Computed properties of Mn6ZnGeC2 (P4/mmm)

The starting structure is that of Mn3ZnC (Pm-3m), with half of the Zn replaced by Ge in one ordered arrangement.

How was it computed?
Structure relaxed by LDA in the program VASP. Also run on that structure: r2SCAN (our DFT code) and PBE (our DFT code). Relaxed separately: the machine-learned potential SevenNet-l3i5.

Computing times, on virtual CPUs of a shared Intel Xeon (Granite Rapids) server
Method | k-points | One run
LDA (VASP) | 8×8×4 | not given
PBE (our DFT code) | 8×8×4 | 3.5 min on 2 CPUs
r2SCAN (our DFT code) | 8×8×4 | 6.1 min on 2 CPUs
SevenNet-l3i5 | n/a | under 1 s on 1 CPU
One run is the wall time to compute the 10-atom cell from scratch, at fixed geometry with those k-points, plus any analysis of its bands, orbitals and charges, which differs between methods.

The density of states is a broadened average over interpolated bands, and can be 20% or more from the value at the Fermi level itself. The formation energy's elemental references include diamond-cubic C and antiferromagnetic fcc Mn. Bulk Mn6ZnGeC2 was computed with parallel spins. At its relaxed geometry under LDA, the lower of two antiparallel starts ends within 15 meV per magnetic atom, so the true order is left open.

Where are the atoms?
The crystal is tetragonal (P4/mmm). Its primitive cell in fractional coordinates:
a, b, c = 3.722, 3.722, 7.464 Å; α, β, γ = 90°, 90°, 90°
C 0.5 0.5 0.247
C 0.5 0.5 0.753
Mn 0.5 0.5 0
Mn 0.5 0 0.2593
Mn 0 0.5 0.2593
Mn 0.5 0.5 0.5
Mn 0.5 0 0.7407
Mn 0 0.5 0.7407
Zn 0 0 0
Ge 0 0 0.5

What does the calculation predict?
Property | Method and value
Formation energy (eV/atom) | LDA gives −0.071, SevenNet-l3i5 gives −0.129
Spin moment per atom (μB) | LDA gives 0.70, r2SCAN gives 1.27, PBE gives 0.76
Volume per atom (Å³) | LDA gives 10.34, SevenNet-l3i5 gives 11.23
Bulk modulus (GPa) | SevenNet-l3i5 gives 161
Density of states at E_F (states/eV per atom) | LDA gives 0.86, r2SCAN gives 0.57, PBE gives 0.72
Shear modulus (GPa) | SevenNet-l3i5 gives 68
Highest phonon at Γ (cm⁻¹) | SevenNet-l3i5 gives 831

It has no band gap in LDA, and the states at the Fermi level are mainly Mn d.

What is known of its stability?
At 0 K, LDA in our DFT code finds no imaginary vibration at the zone centre.